Relaxed structures: SnO2

A uniaxial stress strained SnO2 along [100]. Positive strain is tensile. The atoms and the rest of the lattice relaxed, so that the only stress is the imposed one.

SnO2 (Pbcn), relaxed in vdW-DF-cx (VASP):
{"group": "Pbcn", "cell": {"a": 4.751, "b": 5.768, "c": 5.264}, "sites": [["O", "8d", 0.2317, 0.1048, 0.4226], ["Sn", "4c", 0, 0.1669, 0.75]]}

SnO2 (Pbcn), -0.75% uniaxial strain along [100], relaxed in r2SCAN (our DFT code):
{"group": "Pbcn", "cell": {"a": 4.696, "b": 5.763, "c": 5.251}, "sites": [["O", "8d", 0.2304, 0.1081, 0.421], ["Sn", "4c", 0, 0.1638, 0.75]]}

SnO2 (Pbcn), -0.75% uniaxial strain along [100], relaxed in PBEsol (our DFT code):
{"group": "Pbcn", "cell": {"a": 4.707, "b": 5.77, "c": 5.261}, "sites": [["O", "8d", 0.2314, 0.1061, 0.4221], ["Sn", "4c", 0, 0.165, 0.75]]}

SnO2 (Pbcn), -1.5% uniaxial strain along [100], relaxed in r2SCAN (our DFT code):
{"group": "Pbcn", "cell": {"a": 4.66, "b": 5.781, "c": 5.264}, "sites": [["O", "8d", 0.2309, 0.1086, 0.4209], ["Sn", "4c", 0, 0.1624, 0.75]]}

SnO2 (Pbcn), -1.5% uniaxial strain along [100], relaxed in PBEsol (our DFT code):
{"group": "Pbcn", "cell": {"a": 4.672, "b": 5.79, "c": 5.275}, "sites": [["O", "8d", 0.232, 0.1067, 0.4219], ["Sn", "4c", 0, 0.1636, 0.75]]}

SnO2 (Pbcn), -2.25% uniaxial strain along [100], relaxed in r2SCAN (our DFT code):
{"group": "Pbcn", "cell": {"a": 4.625, "b": 5.8, "c": 5.277}, "sites": [["O", "8d", 0.2315, 0.1091, 0.4207], ["Sn", "4c", 0, 0.1611, 0.75]]}

SnO2 (Pbcn), -2.25% uniaxial strain along [100], relaxed in PBEsol (our DFT code):
{"group": "Pbcn", "cell": {"a": 4.636, "b": 5.809, "c": 5.288}, "sites": [["O", "8d", 0.2325, 0.1073, 0.4217], ["Sn", "4c", 0, 0.1622, 0.75]]}

SnO2 (Pbcn), -2.25% uniaxial strain along [100], relaxed in vdW-DF-cx (VASP):
{"group": "Pbcn", "cell": {"a": 4.645, "b": 5.826, "c": 5.304}, "sites": [["O", "8d", 0.2333, 0.1066, 0.422], ["Sn", "4c", 0, 0.1625, 0.75]]}

SnO2 (Pbcn), -2.25% uniaxial strain along [100], other dimensions held, relaxed in r2SCAN (our DFT code):
{"group": "Pbcn", "cell": {"a": 4.625, "b": 5.744, "c": 5.239}, "sites": [["O", "8d", 0.2324, 0.1072, 0.4215], ["Sn", "4c", 0, 0.1631, 0.75]]}

SnO2 (Pbcn), -2.25% uniaxial strain along [100], other dimensions held, relaxed in PBEsol (our DFT code):
{"group": "Pbcn", "cell": {"a": 4.636, "b": 5.751, "c": 5.248}, "sites": [["O", "8d", 0.2335, 0.1051, 0.4226], ["Sn", "4c", 0, 0.1644, 0.75]]}
